Relaxed structures: Li5In4

The outermost plane of Li on both faces of a (0001) film of Li5In4 was replaced by Na, Zn or Cd. The film has 9 atoms in its cell. They relaxed, at the in-plane lattice that an earlier step gave it.

A (0001) film of Li5In4, about 9 Å thick ({111} on the underlying cubic axes), relaxed in PBEsol (GPAW):
9
Lattice="4.7164 0 0 -2.3582 4.0845 0 0 0 20.954" pbc="T T F"
Li 0 2.723 6.629
In 0 0 7.587
In 2.358 1.362 8.538
Li 0 2.723 9.458
Li 0 0 10.477
Li 2.358 1.362 11.496
In 0 2.723 12.416
In 0 0 13.367
Li 2.358 1.362 14.325

A (0001) film of Li5In4, about 9 Å thick ({111} on the underlying cubic axes), with Na for the outermost Li, relaxed in PBEsol (GPAW):
9
Lattice="4.7164 0 0 -2.3582 4.0845 0 0 0 20.6788" pbc="T T F"
Na 0 2.723 5.959
In 0 0 7.499
In 2.358 1.362 8.47
Li 0 2.723 9.19
Li 0 0 10.339
Li 2.358 1.362 11.489
In 0 2.723 12.209
In 0 0 13.18
Na 2.358 1.362 14.72

A (0001) film of Li5In4, about 9 Å thick ({111} on the underlying cubic axes), with Zn for the outermost Li, relaxed in PBEsol (GPAW):
9
Lattice="4.7164 0 0 -2.3582 4.0845 0 0 0 20.6788" pbc="T T F"
Zn 0 2.723 6.602
In 0 0 7.141
In 2.358 1.362 8.583
Li 0 2.723 9.271
Li 0 0 10.339
Li 2.358 1.362 11.408
In 0 2.723 12.095
In 0 0 13.538
Zn 2.358 1.362 14.077

A (0001) film of Li5In4, about 9 Å thick ({111} on the underlying cubic axes), with Cd for the outermost Li, relaxed in PBEsol (GPAW):
9
Lattice="4.7164 0 0 -2.3582 4.0845 0 0 0 20.6788" pbc="T T F"
Cd 0 2.723 6.317
In 0 0 7.311
In 2.358 1.362 8.686
Li 0 2.723 9.157
Li 0 0 10.339
Li 2.358 1.362 11.522
In 0 2.723 11.993
In 0 0 13.367
Cd 2.358 1.362 14.362
